Relaxed structures: BaSr2Hf3O9

One point defect at a time was put into BaSr2Hf3O9: Hf vacancy (site 2 of 2); Sr interstitial. The perfect cell has 30 atoms. Its lattice was held, and the atoms relaxed.

BaSr2Hf3O9 (P4/mmm), relaxed in r2SCAN:
{"group": "P4/mmm", "cell": {"a": 4.138, "c": 12.413}, "sites": [["Ba", "1c", 0.5, 0.5, 0], ["Hf", "1b", 0, 0, 0.5], ["Hf", "2g", 0, 0, 0.1695], ["O", "1a", 0, 0, 0], ["O", "2e", 0, 0.5, 0.5], ["O", "2g", 0, 0, 0.3344], ["O", "4i", 0, 0.5, 0.1717], ["Sr", "2h", 0.5, 0.5, 0.3347]]}

A neutral Hf vacancy (site 2 of 2) in BaSr2Hf3O9 (P4/mmm), 30-atom cell, spin-polarized, relaxed in r2SCAN:
{"group": "I4/mmm", "cell": {"a": 5.852, "c": 24.827}, "sites": [["Ba", "4d", 0, 0.5, 0.25], ["Hf", "2b", 0, 0, 0.5], ["Hf", "4e", 0, 0, 0.1643], ["Hf", "4e", 0, 0, 0.3351], ["O", "4e", 0, 0, 0.0825], ["O", "4e", 0, 0, 0.2503], ["O", "4e", 0, 0, 0.4172], ["O", "8h", 0.2424, 0.2424, 0.5], ["O", "16m", 0.2499, 0.2499, 0.1645], ["Sr", "8g", 0, 0.5, 0.0742]]}

A neutral Hf vacancy (site 2 of 2) in BaSr2Hf3O9 (P4/mmm), 30-atom cell, spin-polarized, relaxed in PBEsol:
{"group": "I4/mmm", "cell": {"a": 5.831, "c": 24.737}, "sites": [["Ba", "4d", 0, 0.5, 0.25], ["Hf", "2b", 0, 0, 0.5], ["Hf", "4e", 0, 0, 0.1637], ["Hf", "4e", 0, 0, 0.3345], ["O", "4e", 0, 0, 0.0826], ["O", "4e", 0, 0, 0.2497], ["O", "4e", 0, 0, 0.417], ["O", "8h", 0.2435, 0.2435, 0.5], ["O", "16m", 0.2498, 0.2498, 0.3344], ["Sr", "8g", 0, 0.5, 0.0731]]}

A neutral Sr interstitial in BaSr2Hf3O9 (P4/mmm), 30-atom cell, relaxed in r2SCAN:
{"group": "I4mm", "cell": {"a": 5.852, "c": 24.827}, "sites": [["Ba", "2a", 0, 0, 0.067], ["Ba", "2a", 0, 0, 0.5789], ["Hf", "4b", 0, 0.5, 0.1592], ["Hf", "4b", 0, 0.5, 0.3305], ["Hf", "4b", 0, 0.5, 0.4933], ["O", "4b", 0, 0.5, 0.0767], ["O", "4b", 0, 0.5, 0.2442], ["O", "4b", 0, 0.5, 0.4122], ["O", "8c", 0.2318, 0.2318, 0.8328], ["O", "8c", 0.2476, 0.2476, 0.4929], ["O", "8c", 0.2482, 0.2482, 0.6578], ["Sr", "2a", 0, 0, 0.2008], ["Sr", "2a", 0, 0, 0.3058], ["Sr", "2a", 0, 0, 0.4303], ["Sr", "2a", 0, 0, 0.7536], ["Sr", "2a", 0, 0, 0.9064]]}

A neutral Sr interstitial in BaSr2Hf3O9 (P4/mmm), 30-atom cell, relaxed in PBEsol:
{"group": "I4mm", "cell": {"a": 5.831, "c": 24.737}, "sites": [["Ba", "2a", 0, 0, 0.0666], ["Ba", "2a", 0, 0, 0.5793], ["Hf", "4b", 0, 0.5, 0.1592], ["Hf", "4b", 0, 0.5, 0.3304], ["Hf", "4b", 0, 0.5, 0.4936], ["O", "4b", 0, 0.5, 0.0767], ["O", "4b", 0, 0.5, 0.2443], ["O", "4b", 0, 0.5, 0.4122], ["O", "8c", 0.2319, 0.2319, 0.8328], ["O", "8c", 0.2476, 0.2476, 0.4932], ["O", "8c", 0.248, 0.248, 0.6574], ["Sr", "2a", 0, 0, 0.2001], ["Sr", "2a", 0, 0, 0.3053], ["Sr", "2a", 0, 0, 0.4311], ["Sr", "2a", 0, 0, 0.7541], ["Sr", "2a", 0, 0, 0.9062]]}
